Relaxed structures: Mn3Ge

In Mn3Ge, one Mn atom in 18 was replaced by Na or Sc. All runs used one cell of 24 atoms, in which the atoms and the lattice relaxed.

Na substituting for Mn in Mn3Ge (P63/mmc), 1 in 18, spin-polarized, relaxed in r2SCAN:
24
Lattice="2.7745 -4.7968 -4.4569 -5.5549 0 -4.4605 2.7745 4.7968 -4.4569" pbc="T T T"
Mn 1.359 0.771 -10.055
Mn -0.009 -1.609 -10.006
Mn -1.421 0.815 -10.036
Ge -0.003 -3.241 -7.877
Mn -2.78 -3.166 -7.803
Mn -1.426 -0.783 -7.83
Mn 1.444 -0.797 -7.83
Mn 4.165 -0.834 -7.802
Ge -2.78 1.606 -7.803
Mn 0 1.599 -7.812
Mn -1.395 3.962 -7.8
Ge 2.773 1.556 -7.725
Ge -2.86 -1.603 -5.561
Na -0.002 -1.588 -5.573
Ge 2.855 -1.603 -5.584
Mn -4.139 0.815 -5.57
Mn -1.413 0.863 -5.591
Mn 1.408 0.863 -5.555
Ge -0.002 3.19 -5.573
Mn 2.779 3.188 -5.597
Mn 1.41 -4.026 -5.547
Mn -1.449 -0.797 -3.315
Mn 1.421 -0.783 -3.316
Mn -0.005 1.599 -3.333

Na substituting for Mn in Mn3Ge (P63/mmc), 1 in 18, spin-polarized, relaxed in PBEsol:
24
Lattice="2.5727 -4.4393 -4.1492 -5.1505 0 -4.1523 2.5727 4.4393 -4.1492" pbc="T T T"
Mn 0.009 -1.433 -9.352
Mn 1.18 0.643 -9.34
Mn -1.234 0.731 -9.321
Mn -2.577 -2.974 -7.264
Ge -0.032 -2.992 -7.314
Mn -1.265 -0.674 -7.332
Mn 1.301 -0.724 -7.317
Mn 3.928 -0.719 -7.254
Mn 0.021 1.405 -7.254
Ge -2.577 1.497 -7.264
Mn -1.359 3.721 -7.271
Ge 2.6 1.448 -7.21
Mn 1.389 -3.797 -5.185
Ge -2.643 -1.462 -5.17
Na -0.002 -1.491 -5.188
Ge 2.639 -1.462 -5.206
Mn -3.921 0.731 -5.206
Mn -1.315 0.797 -5.196
Mn 1.311 0.797 -5.179
Ge -0.002 2.944 -5.188
Mn 2.56 3.006 -5.173
Mn -1.306 -0.724 -3.059
Mn -0.025 1.405 -3.121
Mn 1.261 -0.674 -3.044

Na substituting for Mn in Mn3Ge (P63/mmc), 1 in 18, spin-polarized, relaxed in r2SCAN+rVV10:
24
Lattice="2.7565 -4.7596 -4.429 -5.5158 0 -4.4306 2.7565 4.7596 -4.429" pbc="T T T"
Mn -1.411 0.806 -9.969
Mn 1.352 0.77 -9.992
Mn -0.01 -1.592 -9.939
Ge -0.003 -3.214 -7.824
Mn -2.759 -3.144 -7.752
Mn -1.415 -0.781 -7.772
Mn 1.438 -0.792 -7.777
Mn 4.139 -0.832 -7.754
Ge -2.759 1.595 -7.752
Mn 0.003 1.584 -7.764
Ge 2.757 1.546 -7.679
Mn -1.385 3.927 -7.749
Mn -1.401 0.861 -5.555
Mn 2.764 3.167 -5.564
Mn 1.402 -3.99 -5.511
Ge -2.837 -1.592 -5.527
Na -0.001 -1.572 -5.537
Ge 2.835 -1.592 -5.547
Mn -4.107 0.806 -5.535
Mn 1.399 0.861 -5.519
Ge -0.001 3.167 -5.537
Mn -1.44 -0.792 -3.296
Mn 1.413 -0.781 -3.302
Mn -0.006 1.584 -3.309

Sc substituting for Mn in Mn3Ge (P63/mmc), 1 in 18, spin-polarized, relaxed in PBEsol:
24
Lattice="2.6703 -4.289 -4.1421 -5.3357 0 -4.1394 2.6703 4.289 -4.1421" pbc="T T T"
Mn -0.03 -1.233 -9.331
Mn 1.285 0.746 -9.312
Mn -1.3 0.796 -9.319
Ge -0.022 -2.932 -7.265
Mn -1.383 -0.782 -7.311
Mn 1.378 -0.812 -7.339
Mn 4.029 -0.794 -7.28
Mn -2.666 -3.047 -7.246
Mn 0 1.2 -7.227
Ge -2.666 1.385 -7.246
Ge 2.696 1.357 -7.23
Mn -1.355 3.495 -7.215
Mn 1.389 -3.543 -5.183
Ge 2.711 -1.367 -5.225
Sc 0.002 -1.188 -5.177
Mn -4.032 0.796 -5.174
Mn -1.412 0.871 -5.17
Mn 1.416 0.871 -5.183
Ge 0.002 2.886 -5.177
Mn 2.704 3.056 -5.165
Ge -2.707 -1.367 -5.128
Mn 0.004 1.2 -3.127
Mn -1.374 -0.812 -3.014
Mn 1.387 -0.782 -3.042

Sc substituting for Mn in Mn3Ge (P63/mmc), 1 in 18, spin-polarized, relaxed in r2SCAN+rVV10:
24
Lattice="2.7366 -4.745 -4.4006 -5.4718 0 -4.4005 2.7366 4.745 -4.4006" pbc="T T T"
Mn -0.022 -1.597 -9.88
Mn -1.364 0.8 -9.9
Mn 1.385 0.758 -9.923
Ge -0.007 -3.211 -7.76
Mn -2.735 -3.117 -7.701
Mn -1.409 -0.762 -7.722
Mn 1.42 -0.781 -7.735
Mn 4.111 -0.83 -7.708
Ge -2.735 1.588 -7.701
Mn 0.043 1.583 -7.702
Mn -1.373 3.915 -7.694
Ge 2.745 1.534 -7.642
Mn 1.352 -3.987 -5.479
Ge -2.792 -1.57 -5.482
Sc 0.001 -1.564 -5.501
Ge 2.793 -1.57 -5.52
Mn -4.107 0.8 -5.502
Mn -1.419 0.838 -5.523
Mn 1.42 0.838 -5.478
Ge 0.001 3.146 -5.501
Mn 2.76 3.148 -5.522
Mn -1.419 -0.781 -3.266
Mn 1.41 -0.762 -3.28
Mn -0.042 1.583 -3.299
